Relaxed structures: Pt2SSe3

Sheets with different numbers of (001) layers were taken from layered Pt2SSe3, stacked as in the bulk. Indices refer to the conventional cell of the ordered crystal (P2/m). On the hexagonal axes of the simpler crystal in which S and Se aren't told apart, (001) is of the type {0001}. Each sheet stands free in vacuum, and its atoms and in-plane lattice relaxed.

Pt2SSe3 (P2/m), relaxed in rev-vdW-DF2 (CP2K):
{"group": "P2/m", "cell": {"a": 6.462, "b": 3.729, "c": 10.216, "beta": 90.26}, "sites": [["Pt", "2m", 0.0063, 0, 0.259], ["Pt", "2n", 0.4975, 0.5, 0.2576], ["S", "2n", 0.1708, 0.5, 0.3736], ["Se", "2m", 0.3321, 0, 0.6109], ["Se", "2m", 0.3352, 0, 0.1237], ["Se", "2n", 0.1664, 0.5, 0.868]]}

A sheet of Pt2SSe3 (P2/m), 1 layer, relaxed in rev-vdW-DF2 (CP2K):
12
Lattice="6.4063 0 0 0 3.6962 0 0 0 20.3754" pbc="T T F"
Se 2.135 0 6.257
Se 5.323 1.848 6.337
Pt 0.02 0 7.662
Pt 3.167 1.848 7.654
S 1.066 1.848 8.842
Se 4.259 0 9.003
Se 2.095 0 11.373
S 5.288 1.848 11.534
Pt 6.333 0 12.713
Pt 3.186 1.848 12.721
Se 1.03 1.848 14.038
Se 4.218 0 14.118

A sheet of Pt2SSe3 (P2/m), 2 layers, relaxed in rev-vdW-DF2 (CP2K):
24
Lattice="6.4311 0 0 0 3.7112 0 0 0 29.9899" pbc="T T F"
Se 2.147 0 5.923
Se 5.348 1.856 6.006
Pt 0.024 0 7.323
Pt 3.183 1.856 7.313
S 1.074 1.856 8.495
Se 4.276 0 8.654
Se 2.1 0 10.981
S 5.299 1.856 11.141
Pt 6.351 0 12.321
Pt 3.192 1.856 12.336
Se 1.024 1.856 13.628
Se 4.231 0 13.71
Se 2.094 0 16.28
Se 5.301 1.856 16.362
Pt 6.405 0 17.669
Pt 3.133 1.856 17.654
S 1.026 1.856 18.849
Se 4.225 0 19.009
Se 2.049 0 21.336
S 5.25 1.856 21.495
Pt 6.3 0 22.666
Pt 3.142 1.856 22.677
Se 0.977 1.856 23.984
Se 4.178 0 24.067
